Computed properties of TiVMoCo (P4mm)

The starting structure is a calculated one from the Alexandria database (agm005210171).

We optimised the atoms and lattice with plane-wave r2SCAN in our DFT code, keeping the symmetry. We then ran the hybrid HSE06 (our DFT code) on the result. For comparison we relaxed it with PBEsol (our DFT code) and the machine-learned potential MACE-MPA-0.

Computing times, on virtual CPUs of a shared AMD EPYC server
Method | k-points | One run
r2SCAN (our DFT code) | 12×12×6 | 46 s on 1 CPU
r2SCAN (VASP) | 12×12×6 | not given
PBEsol (our DFT code) | 12×12×6 | 28 s on 1 CPU
OFR2 (VASP) | 12×12×6 | not given
r2SCAN (our DFT code, second run) | 12×12×6 | 24 s on 1 CPU
HSE06 (our DFT code) | 11×11×6 | 59 s on 4 CPUs
MACE-MPA-0 | n/a | under 1 s on 1 CPU
One run is the wall time to compute the 4-atom cell from scratch, at fixed geometry with those k-points, plus any analysis of its bands, orbitals and charges, which differs between methods.

The properties listed below are for a state with no moment on Co. The Fermi velocity is from interpolated bands, which at times puts it 10 to 20% too low. HSE06 tends to make a metal's bands too wide and its moments too large, so a GGA is often nearer to measurement. The density of states is a broadened average over interpolated bands, and can be 20% or more from the value at the Fermi level itself.

Property | r2SCAN | HSE06 | PBEsol | MACE-MPA-0
Formation energy (eV/atom) | −0.115 | n/a | −0.179 | −0.176
Volume per atom (Å³) | 13.68 | n/a | 13.40 | 13.93
Bulk modulus (GPa) | n/a | n/a | n/a | 203
Density of states at E_F (states/eV per atom) | 0.86 | 0.42 | 0.95 | n/a
Highest phonon at Γ (cm⁻¹) | n/a | n/a | 321 | 290
Mean Fermi velocity (10⁵ m/s) | 2.2 | 2.6 | 2.2 | n/a

It has no band gap in r2SCAN. It has none in HSE06 either.

At 0 K, MACE-MPA-0 finds no imaginary vibration in a supercell of 16 atoms.

{"space_group": "P4mm (No. 99)", "abc_angstrom": [3.028, 3.028, 5.971], "angles": [90, 90, 90], "sites": [["Ti", "1a", 0, 0, 0], ["V", "1a", 0, 0, 0.4881], ["Co", "1b", 0.5, 0.5, 0.2446], ["Mo", "1b", 0.5, 0.5, 0.7278]]}